Relaxed structures: CuHf2Sb3

In CuHf2Sb3, every Sb atom was replaced by P, As or Bi. Each began in the structure of CuHf2Sb3, and the atoms and the lattice relaxed within its symmetry.

CuHf2Sb3 (P-4m2), relaxed in OFR2 (VASP):
{"group": "P-4m2", "cell": {"a": 3.875, "c": 8.48}, "sites": [["Cu", "1a", 0, 0, 0], ["Hf", "2g", 0, 0.5, 0.2627], ["Sb", "1b", 0.5, 0.5, 0], ["Sb", "2g", 0, 0.5, 0.6236]]}

CuHf2Sb3 (P-4m2), relaxed in HSE06 (our DFT code):
{"group": "P-4m2", "cell": {"a": 3.909, "c": 8.525}, "sites": [["Cu", "1a", 0, 0, 0], ["Hf", "2g", 0, 0.5, 0.2639], ["Sb", "1b", 0.5, 0.5, 0], ["Sb", "2g", 0, 0.5, 0.6224]]}

CuHf2Sb3 (P-4m2), relaxed in vdW-DF-cx (SIESTA):
{"group": "P-4m2", "cell": {"a": 3.909, "c": 8.47}, "sites": [["Cu", "1a", 0, 0, 0], ["Hf", "2g", 0, 0.5, 0.2627], ["Sb", "1b", 0.5, 0.5, 0], ["Sb", "2g", 0, 0.5, 0.6258]]}

CuHf2P3 (P-4m2), relaxed in PBEsol (our DFT code):
{"group": "P-4m2", "cell": {"a": 3.518, "c": 7.722}, "sites": [["Cu", "1a", 0, 0, 0], ["Hf", "2g", 0, 0.5, 0.2764], ["P", "1b", 0.5, 0.5, 0], ["P", "2g", 0, 0.5, 0.6274]]}

CuHf2P3 (P-4m2), relaxed in OFR2 (VASP):
{"group": "P-4m2", "cell": {"a": 3.536, "c": 7.746}, "sites": [["Cu", "1a", 0, 0, 0], ["Hf", "2g", 0, 0.5, 0.2767], ["P", "1b", 0.5, 0.5, 0], ["P", "2g", 0, 0.5, 0.6283]]}

CuHf2P3 (P-4m2), relaxed in HSE06 (our DFT code):
{"group": "P-4m2", "cell": {"a": 3.565, "c": 7.769}, "sites": [["Cu", "1a", 0, 0, 0], ["Hf", "2g", 0, 0.5, 0.279], ["P", "1b", 0.5, 0.5, 0], ["P", "2g", 0, 0.5, 0.6303]]}

CuHf2As3 (P-4m2), relaxed in PBEsol (our DFT code):
{"group": "P-4m2", "cell": {"a": 3.64, "c": 7.935}, "sites": [["As", "1b", 0.5, 0.5, 0], ["As", "2g", 0, 0.5, 0.6274], ["Cu", "1a", 0, 0, 0], ["Hf", "2g", 0, 0.5, 0.2715]]}

CuHf2As3 (P-4m2), relaxed in OFR2 (VASP):
{"group": "P-4m2", "cell": {"a": 3.65, "c": 7.945}, "sites": [["As", "1b", 0.5, 0.5, 0], ["As", "2g", 0, 0.5, 0.628], ["Cu", "1a", 0, 0, 0], ["Hf", "2g", 0, 0.5, 0.2721]]}

CuHf2As3 (P-4m2), relaxed in HSE06 (our DFT code):
{"group": "P-4m2", "cell": {"a": 3.681, "c": 8.006}, "sites": [["As", "1b", 0.5, 0.5, 0], ["As", "2g", 0, 0.5, 0.6295], ["Cu", "1a", 0, 0, 0], ["Hf", "2g", 0, 0.5, 0.2742]]}

CuHf2Bi3 (P-4m2), relaxed in OFR2 (VASP):
{"group": "P-4m2", "cell": {"a": 3.989, "c": 8.63}, "sites": [["Bi", "1b", 0.5, 0.5, 0], ["Bi", "2g", 0, 0.5, 0.6273], ["Cu", "1a", 0, 0, 0], ["Hf", "2g", 0, 0.5, 0.2609]]}

CuHf2Bi3 (P-4m2), relaxed in vdW-DF-cx (SIESTA):
{"group": "P-4m2", "cell": {"a": 4.029, "c": 8.632}, "sites": [["Bi", "1b", 0.5, 0.5, 0], ["Bi", "2g", 0, 0.5, 0.6287], ["Cu", "1a", 0, 0, 0], ["Hf", "2g", 0, 0.5, 0.2607]]}

CuHf2As3 (P-4m2), held on the lattice of CuHf2Sb3, relaxed in r2SCAN (our DFT code):
{"group": "P-4m2", "cell": {"a": 3.905, "c": 8.543}, "sites": [["As", "1b", 0.5, 0.5, 0], ["As", "2g", 0, 0.5, 0.6343], ["Cu", "1a", 0, 0, 0], ["Hf", "2g", 0, 0.5, 0.2776]]}

CuHf2As3 (P-4m2), held on the lattice of CuHf2Sb3, relaxed in PBEsol (our DFT code):
{"group": "P-4m2", "cell": {"a": 3.86, "c": 8.475}, "sites": [["As", "1b", 0.5, 0.5, 0], ["As", "2g", 0, 0.5, 0.6328], ["Cu", "1a", 0, 0, 0], ["Hf", "2g", 0, 0.5, 0.2733]]}

CuHf2As3 (P-4m2), held on the lattice of CuHf2Sb3, relaxed in OFR2 (VASP):
{"group": "P-4m2", "cell": {"a": 3.875, "c": 8.479}, "sites": [["As", "1b", 0.5, 0.5, 0], ["As", "2g", 0, 0.5, 0.6337], ["Cu", "1a", 0, 0, 0], ["Hf", "2g", 0, 0.5, 0.2756]]}

CuHf2As3 (P-4m2), held on the lattice of CuHf2Sb3, relaxed in HSE06 (our DFT code):
{"group": "P-4m2", "cell": {"a": 3.909, "c": 8.524}, "sites": [["As", "1b", 0.5, 0.5, 0], ["As", "2g", 0, 0.5, 0.6319], ["Cu", "1a", 0, 0, 0], ["Hf", "2g", 0, 0.5, 0.2797]]}
